HfZrS2 (Pmma)

This crystal was modelled from TiS (P63/mmc) by making a 1 + 1 superlattice of Ti and Zr (10-10) planes, then replacing Ti by Hf.

We optimised the atoms and lattice with plane-wave r2SCAN in VASP, keeping the symmetry. We then ran RPA@r2SCAN (VASP) on the result. For comparison we relaxed it with PBEsol (VASP) and the machine-learned potential SevenNet-l3i5.

Computing times, on virtual CPUs of a shared AMD EPYC server
Method | k-points | One run
r2SCAN (VASP) | 11×6×5 | not given
r2SCAN (GPAW) | 11×6×5 | 2.6 min on 8 CPUs
PBEsol (VASP) | 11×6×5 | not given
HSE06 (VASP) | 6×4×3 | not given
RPA@r2SCAN (VASP) | n/a | not given
SevenNet-l3i5 | n/a | under 1 s on 1 CPU
One run is the wall time to compute the 8-atom cell from scratch, at fixed geometry with those k-points, plus any analysis of its bands, orbitals and charges, which differs between methods. The RPA's time for a cell covers about twenty starts of its program, on the primitive cell and several k-meshes, which count as one run.

The formation energy's elemental references include the S8 molecule. The RPA's numerical error is about 5 meV per atom in a crystal with a clear gap and 15 in one without, or at times three times that, so it doesn't resolve smaller differences. The density of states is a broadened average over interpolated bands, and can be 20% or more from the value at the Fermi level itself.

Formation energy (eV/atom): r2SCAN gives −1.665, PBEsol gives −1.655, RPA@r2SCAN gives −1.692, SevenNet-l3i5 gives −1.473
Volume per atom (Å³): r2SCAN gives 17.27, PBEsol gives 16.77, SevenNet-l3i5 gives 17.55
Bulk modulus (GPa): SevenNet-l3i5 gives 142
Density of states at E_F (states/eV per atom): r2SCAN gives 0.37, PBEsol gives 0.37

It has no band gap in r2SCAN, and the states at the Fermi level are mainly Zr d and Hf d.

At 0 K, SevenNet-l3i5 finds a vibration that is very soft or unstable.

The crystal is orthorhombic (Pmma). Its primitive cell in fractional coordinates:
a, b, c = 3.356, 5.841, 7.049 Å; α, β, γ = 90°, 90°, 90°
S 0.5 0.8281 0.25
S 0 0.3371 0.25
S 0 0.6629 0.75
S 0.5 0.1719 0.75
Zr 0 0 0
Zr 0 0 0.5
Hf 0.5 0.5 0
Hf 0.5 0.5 0.5